NiAg2Sn3 (P3m1)

This crystal was modelled from NiAg2In3 (P3m1; itself made from Ag by substitution) by replacing In by Sn.

How was it computed?
Structure relaxed by r2SCAN in the program VASP. Relaxed separately: PBEsol (VASP), the machine-learned potential MACE-MPA-0 and optPBE-vdW (VASP).

Computing times, on virtual CPUs of a shared Intel Xeon server
Method | k-points | One run
r2SCAN (VASP) | 13×13×3 | not given
PBEsol (VASP) | 13×13×3 | not given
optPBE-vdW (VASP) | 13×13×3 | not given
SCAN (VASP) | 13×13×3 | not given
MACE-MPA-0 | n/a | under 1 s on 1 CPU
PBEsol+DMFT (w2dynamics) | 14×14×4 | 8.7 min on 8 CPUs
One run is the wall time to compute the 6-atom cell from scratch, at fixed geometry with those k-points, plus any analysis of its bands, orbitals and charges, which differs between methods. DMFT's k-points and times are for primitive cells, which can have fewer atoms, and one run covers its bands and all the iterations of its loop.

A machine-learned potential finds that this structure, once disturbed, distorts and gains at least 104 meV per atom. The properties listed below are for a state with no moment on Ni. optPBE-vdW is a nonlocal van der Waals functional whose exchange was fitted to molecular dimers. The density of states is a broadened average over interpolated bands, and can be 20% or more from the value at the Fermi level itself.

Where are the atoms?
The crystal is trigonal (P3m1). Its primitive cell in extended XYZ format, in Å:
6
Lattice="3.3495 0 0 -1.6748 2.9008 0 0 0 13.039" pbc="T T T"
Ni 0 0 12.041
Ag 1.675 0.967 0.789
Ag 1.675 0.967 5.272
Sn 0 0 3.012
Sn 0 0 7.575
Sn 1.675 0.967 10.428

What does the calculation predict?
Property | Method and value
Formation energy (eV/atom) | r2SCAN gives 0.249, PBEsol gives 0.123, MACE-MPA-0 gives 0.134, optPBE-vdW gives 0.148
Volume per atom (Å³) | r2SCAN gives 21.12, PBEsol gives 20.32, MACE-MPA-0 gives 21.69, optPBE-vdW gives 22.23
Density of states at E_F (states/eV per atom) | r2SCAN gives 0.52, PBEsol gives 0.54, optPBE-vdW gives 0.55

It has no band gap in r2SCAN, and the states at the Fermi level are mainly Sn p and Ni d. Dynamical mean-field theory (PBEsol+DMFT in w2dynamics; U = 8.5 eV and J = 0.93 eV on Ni d) describes the paramagnet at 600 K. Such results depend on U and J. The paramagnet is a Fermi liquid. It has a mass enhancement of 1.2 and no large unscreened d moment.

What is known of its stability?
At 0 K, MACE-MPA-0 finds a vibration that is very soft or unstable. In r2SCAN it is unstable against its elements.